Relaxed structures: GeO2

Films of GeO2 with (001) faces were cut to different thicknesses. Each has the bulk's composition, and bare surfaces. The in-plane lattice was held at the bulk's, and all atoms relaxed.

The (001) surface of GeO2 (I41/amd), 13.7 Å film, relaxed in PBEsol (Quantum ESPRESSO):
18
Lattice="3.7261 0 0 0 3.7261 0 0 0 25.1823" pbc="T T F"
O 0 0 6.407
Ge 0 1.863 6.921
O 1.863 1.863 7.276
O 0 1.863 8.79
Ge 1.863 1.863 9.179
O 1.863 0 9.575
O 1.863 1.863 11.056
Ge 1.863 0 11.454
O 0 0 11.851
O 1.863 0 13.331
Ge 0 0 13.729
O 0 1.863 14.126
O 0 0 15.607
Ge 0 1.863 16.003
O 1.863 1.863 16.393
O 0 1.863 17.906
Ge 1.863 1.863 18.261
O 1.863 0 18.775
